Relaxed structures: NbW3S7Se

In NbW3S7Se, every Nb atom was replaced by Ti, Mo or Ta. Each began in the structure of NbW3S7Se, and the atoms and the lattice relaxed within its symmetry.

TiW3S7Se (P3m1), relaxed in r2SCAN+D3(BJ) (VASP):
{"group": "P3m1", "cell": {"a": 3.219, "c": 24.696}, "sites": [["S", "1a", 0, 0, 0.0627], ["S", "1a", 0, 0, 0.1876], ["S", "1a", 0, 0, 0.5592], ["S", "1c", "2/3", "1/3", 0.3115], ["S", "1c", "2/3", "1/3", 0.4364], ["S", "1c", "2/3", "1/3", 0.8158], ["S", "1c", "2/3", "1/3", 0.939], ["Se", "1a", 0, 0, 0.6901], ["Ti", "1a", 0, 0, 0.8776], ["W", "1a", 0, 0, 0.374], ["W", "1c", "2/3", "1/3", 0.1252], ["W", "1c", "2/3", "1/3", 0.621]]}

TiW3S7Se (P3m1), relaxed in rev-vdW-DF2 (VASP):
{"group": "P3m1", "cell": {"a": 3.219, "c": 24.668}, "sites": [["S", "1a", 0, 0, 0.0618], ["S", "1a", 0, 0, 0.1882], ["S", "1a", 0, 0, 0.5586], ["S", "1c", "2/3", "1/3", 0.3108], ["S", "1c", "2/3", "1/3", 0.4372], ["S", "1c", "2/3", "1/3", 0.8151], ["S", "1c", "2/3", "1/3", 0.9394], ["Se", "1a", 0, 0, 0.6913], ["Ti", "1a", 0, 0, 0.8774], ["W", "1a", 0, 0, 0.374], ["W", "1c", "2/3", "1/3", 0.125], ["W", "1c", "2/3", "1/3", 0.6212]]}

MoW3S7Se (P3m1), relaxed in r2SCAN+D3(BJ) (VASP):
{"group": "P3m1", "cell": {"a": 3.185, "c": 24.919}, "sites": [["Mo", "1a", 0, 0, 0.8778], ["S", "1a", 0, 0, 0.0629], ["S", "1a", 0, 0, 0.1877], ["S", "1a", 0, 0, 0.5591], ["S", "1c", "2/3", "1/3", 0.3111], ["S", "1c", "2/3", "1/3", 0.436], ["S", "1c", "2/3", "1/3", 0.8157], ["S", "1c", "2/3", "1/3", 0.94], ["Se", "1a", 0, 0, 0.69], ["W", "1a", 0, 0, 0.3735], ["W", "1c", "2/3", "1/3", 0.1253], ["W", "1c", "2/3", "1/3", 0.621]]}

MoW3S7Se (P3m1), relaxed in rev-vdW-DF2 (VASP):
{"group": "P3m1", "cell": {"a": 3.185, "c": 24.927}, "sites": [["Mo", "1a", 0, 0, 0.8778], ["S", "1a", 0, 0, 0.0622], ["S", "1a", 0, 0, 0.1884], ["S", "1a", 0, 0, 0.5584], ["S", "1c", "2/3", "1/3", 0.3104], ["S", "1c", "2/3", "1/3", 0.4366], ["S", "1c", "2/3", "1/3", 0.8151], ["S", "1c", "2/3", "1/3", 0.9405], ["Se", "1a", 0, 0, 0.6909], ["W", "1a", 0, 0, 0.3735], ["W", "1c", "2/3", "1/3", 0.1253], ["W", "1c", "2/3", "1/3", 0.621]]}

TaW3S7Se (P3m1), relaxed in r2SCAN+D3(BJ) (VASP):
{"group": "P3m1", "cell": {"a": 3.224, "c": 24.778}, "sites": [["S", "1a", 0, 0, 0.0638], ["S", "1a", 0, 0, 0.1882], ["S", "1a", 0, 0, 0.5587], ["S", "1c", "2/3", "1/3", 0.3118], ["S", "1c", "2/3", "1/3", 0.4362], ["S", "1c", "2/3", "1/3", 0.8135], ["S", "1c", "2/3", "1/3", 0.9412], ["Se", "1a", 0, 0, 0.689], ["Ta", "1a", 0, 0, 0.8774], ["W", "1a", 0, 0, 0.374], ["W", "1c", "2/3", "1/3", 0.126], ["W", "1c", "2/3", "1/3", 0.6202]]}

TaW3S7Se (P3m1), relaxed in rev-vdW-DF2 (VASP):
{"group": "P3m1", "cell": {"a": 3.224, "c": 24.757}, "sites": [["S", "1a", 0, 0, 0.0629], ["S", "1a", 0, 0, 0.1888], ["S", "1a", 0, 0, 0.558], ["S", "1c", "2/3", "1/3", 0.3111], ["S", "1c", "2/3", "1/3", 0.4369], ["S", "1c", "2/3", "1/3", 0.8127], ["S", "1c", "2/3", "1/3", 0.9419], ["Se", "1a", 0, 0, 0.6901], ["Ta", "1a", 0, 0, 0.8774], ["W", "1a", 0, 0, 0.374], ["W", "1c", "2/3", "1/3", 0.1259], ["W", "1c", "2/3", "1/3", 0.6203]]}
